Trigonal YZr3Al8 from first principles

The starting structure is a calculated one, made by putting other elements into a structure from the Materials Project or the Crystallography Open Database and relaxing it with the learned potential PET-OMat.

How was it computed?
Structure relaxed by r2SCAN in a DFT program. Relaxed separately: the hybrid HSE06 and PBEsol.

Computing times, on virtual CPUs of a shared AMD EPYC server
Method | k-points | One run
r2SCAN | 7×7×7 | 84 s on 1 CPU
PBEsol | 7×7×7 | 46 s on 1 CPU
r2SCAN+SOC | 7×7×7 | 97 s on 2 CPUs
HSE06 | 7×7×7 | 81 s on 8 CPUs
One run is the wall time to compute the 12-atom cell from scratch, at fixed geometry with those k-points, plus any analysis of its bands, orbitals and charges, which differs between methods.

HSE06 tends to make a metal's bands too wide and its moments too large, so a GGA is often nearer to measurement. The density of states is a broadened average over interpolated bands, and can be 20% or more from the value at the Fermi level itself.

Where are the atoms?
The crystal is trigonal (R3m). Its primitive cell in POSCAR format:
YZr3Al8
1.0
-2.6804 4.6426 0
2.6804 4.6426 0
2.6804 -1.5475 -8.7765
Al Y Zr
8 1 3
Direct
0.6245 0.6878 0.9367
0.6256 0.1872 0.4384
0.1278 0.4361 0.1928
0.629 0.9349 0.1928
0.629 0.4361 0.1928
0.1242 0.9379 0.6836
0.6215 0.4406 0.6836
0.6215 0.9379 0.6836
0.0003 0.9999 0.0004
0.2525 0.8738 0.3787
0.0012 0.4994 0.5018
0.2461 0.3769 0.8692

What does the calculation predict?
Property | r2SCAN | HSE06 | PBEsol
Formation energy (eV/atom) | −0.588 | −0.586 | −0.532
Volume per atom (Å³) | 18.20 | 18.18 | 17.92
Bulk modulus (GPa) | n/a | n/a | 110
Density of states within 0.4 eV of E_F (states/eV per atom) | 0.37 | 0.31 | 0.41
Shear modulus (GPa) | n/a | n/a | 89
Debye temperature from elasticity (K) | n/a | n/a | 560

It has no band gap in r2SCAN, and the states at the Fermi level are mainly Zr d. It has none in HSE06 either.

What is known of its stability?
At 0 K, r2SCAN finds no imaginary vibration in a supercell of 96 atoms.